Relaxed structures: TiPtAl

In TiPtAl, one Al atom in 12 was replaced by Ge or Cd. All runs used one cell of 36 atoms, in which the atoms and the lattice relaxed.

TiPtAl (P63/mmc), relaxed in r2SCAN (doubtful: the k-mesh, or the interpolation on it, may be too coarse):
{"group": "P6_3/mmc", "cell": {"a": 4.42, "c": 5.396}, "sites": [["Al", "2c", "1/3", "2/3", 0.25], ["Pt", "2d", "1/3", "2/3", 0.75], ["Ti", "2a", 0, 0, 0]]}

TiPtAl (P63/mmc), relaxed in PBEsol (doubtful: the k-mesh, or the interpolation on it, may be too coarse):
{"group": "P6_3/mmc", "cell": {"a": 4.41, "c": 5.335}, "sites": [["Al", "2c", "1/3", "2/3", 0.25], ["Pt", "2d", "1/3", "2/3", 0.75], ["Ti", "2a", 0, 0, 0]]}

TiPtAl (P63/mmc), relaxed in HSE06 (doubtful: the k-mesh, or the interpolation on it, may be too coarse):
{"group": "P6_3/mmc", "cell": {"a": 4.423, "c": 5.364}, "sites": [["Al", "2c", "1/3", "2/3", 0.25], ["Pt", "2d", "1/3", "2/3", 0.75], ["Ti", "2a", 0, 0, 0]]}

Ge substituting for Al in TiPtAl (P63/mmc), 1 in 12, relaxed in r2SCAN:
{"group": "P-62m", "cell": {"a": 7.628, "c": 10.894}, "sites": [["Al", "1b", 0, 0, 0.5], ["Al", "2c", "1/3", "2/3", 0], ["Al", "2d", "1/3", "2/3", 0.5], ["Al", "6i", 0, 0.6647, 0.2515], ["Ge", "1a", 0, 0, 0], ["Pt", "2e", 0, 0, 0.2511], ["Pt", "3f", 0, 0.6628, 0], ["Pt", "3g", 0, 0.6656, 0.5], ["Pt", "4h", "1/3", "2/3", 0.2491], ["Ti", "6i", 0, 0.3299, 0.125], ["Ti", "6i", 0, 0.3318, 0.3748]]}

Ge substituting for Al in TiPtAl (P63/mmc), 1 in 12, relaxed in PBEsol:
{"group": "P-62m", "cell": {"a": 7.613, "c": 10.758}, "sites": [["Al", "1b", 0, 0, 0.5], ["Al", "2c", "1/3", "2/3", 0], ["Al", "2d", "1/3", "2/3", 0.5], ["Al", "6i", 0, 0.6648, 0.2513], ["Ge", "1a", 0, 0, 0], ["Pt", "2e", 0, 0, 0.2512], ["Pt", "3f", 0, 0.6631, 0], ["Pt", "3g", 0, 0.6657, 0.5], ["Pt", "4h", "1/3", "2/3", 0.2491], ["Ti", "6i", 0, 0.3297, 0.1253], ["Ti", "6i", 0, 0.3319, 0.3751]]}

Ge substituting for Al in TiPtAl (P63/mmc), 1 in 12, relaxed in r2SCAN+SOC:
{"group": "P-62m", "cell": {"a": 7.608, "c": 10.936}, "sites": [["Al", "1b", 0, 0, 0.5], ["Al", "2c", "1/3", "2/3", 0], ["Al", "2d", "1/3", "2/3", 0.5], ["Al", "6i", 0, 0.6649, 0.2515], ["Ge", "1a", 0, 0, 0], ["Pt", "2e", 0, 0, 0.2509], ["Pt", "3f", 0, 0.6634, 0], ["Pt", "3g", 0, 0.6657, 0.5], ["Pt", "4h", "1/3", "2/3", 0.2494], ["Ti", "6i", 0, 0.3303, 0.1249], ["Ti", "6i", 0, 0.3319, 0.3747]]}

Ge substituting for Al in TiPtAl (P63/mmc), 1 in 12, relaxed in HSE06:
{"group": "P-62m", "cell": {"a": 7.631, "c": 10.83}, "sites": [["Al", "1b", 0, 0, 0.5], ["Al", "2c", "1/3", "2/3", 0], ["Al", "2d", "1/3", "2/3", 0.5], ["Al", "6i", 0, 0.665, 0.2515], ["Ge", "1a", 0, 0, 0], ["Pt", "2e", 0, 0, 0.2499], ["Pt", "3f", 0, 0.6632, 0], ["Pt", "3g", 0, 0.6651, 0.5], ["Pt", "4h", "1/3", "2/3", 0.2494], ["Ti", "6i", 0, 0.3304, 0.1253], ["Ti", "6i", 0, 0.3314, 0.3751]]}

Cd substituting for Al in TiPtAl (P63/mmc), 1 in 12, relaxed in r2SCAN (doubtful: the k-mesh, or the interpolation on it, may be too coarse):
{"group": "P-62m", "cell": {"a": 7.695, "c": 10.767}, "sites": [["Al", "1b", 0, 0, 0.5], ["Al", "2c", "1/3", "2/3", 0], ["Al", "2d", "1/3", "2/3", 0.5], ["Al", "6i", 0, 0.6665, 0.2492], ["Cd", "1a", 0, 0, 0], ["Pt", "2e", 0, 0, 0.2593], ["Pt", "3f", 0, 0.6532, 0], ["Pt", "3g", 0, 0.6655, 0.5], ["Pt", "4h", "1/3", "2/3", 0.2512], ["Ti", "6i", 0, 0.3316, 0.1248], ["Ti", "6i", 0, 0.3338, 0.3749]]}

Cd substituting for Al in TiPtAl (P63/mmc), 1 in 12, relaxed in PBEsol (doubtful: the k-mesh, or the interpolation on it, may be too coarse):
{"group": "P-62m", "cell": {"a": 7.667, "c": 10.673}, "sites": [["Al", "1b", 0, 0, 0.5], ["Al", "2c", "1/3", "2/3", 0], ["Al", "2d", "1/3", "2/3", 0.5], ["Al", "6i", 0, 0.6664, 0.2493], ["Cd", "1a", 0, 0, 0], ["Pt", "2e", 0, 0, 0.259], ["Pt", "3f", 0, 0.6538, 0], ["Pt", "3g", 0, 0.6655, 0.5], ["Pt", "4h", "1/3", "2/3", 0.251], ["Ti", "6i", 0, 0.3313, 0.1246], ["Ti", "6i", 0, 0.3337, 0.3747]]}

Cd substituting for Al in TiPtAl (P63/mmc), 1 in 12, relaxed in r2SCAN+SOC (doubtful: the k-mesh, or the interpolation on it, may be too coarse):
{"group": "P-62m", "cell": {"a": 7.674, "c": 10.808}, "sites": [["Al", "1b", 0, 0, 0.5], ["Al", "2c", "1/3", "2/3", 0], ["Al", "2d", "1/3", "2/3", 0.5], ["Al", "6i", 0, 0.6665, 0.2489], ["Cd", "1a", 0, 0, 0], ["Pt", "2e", 0, 0, 0.2591], ["Pt", "3f", 0, 0.6531, 0], ["Pt", "3g", 0, 0.6657, 0.5], ["Pt", "4h", "1/3", "2/3", 0.2516], ["Ti", "6i", 0, 0.3318, 0.1246], ["Ti", "6i", 0, 0.3339, 0.3747]]}

Cd substituting for Al in TiPtAl (P63/mmc), 1 in 12, relaxed in HSE06 (doubtful: the k-mesh, or the interpolation on it, may be too coarse):
{"group": "P-62m", "cell": {"a": 7.7, "c": 10.705}, "sites": [["Al", "1b", 0, 0, 0.5], ["Al", "2c", "1/3", "2/3", 0], ["Al", "2d", "1/3", "2/3", 0.5], ["Al", "6i", 0, 0.6665, 0.2493], ["Cd", "1a", 0, 0, 0], ["Pt", "2e", 0, 0, 0.2588], ["Pt", "3f", 0, 0.6526, 0], ["Pt", "3g", 0, 0.6653, 0.5], ["Pt", "4h", "1/3", "2/3", 0.251], ["Ti", "6i", 0, 0.3315, 0.1245], ["Ti", "6i", 0, 0.3336, 0.3746]]}
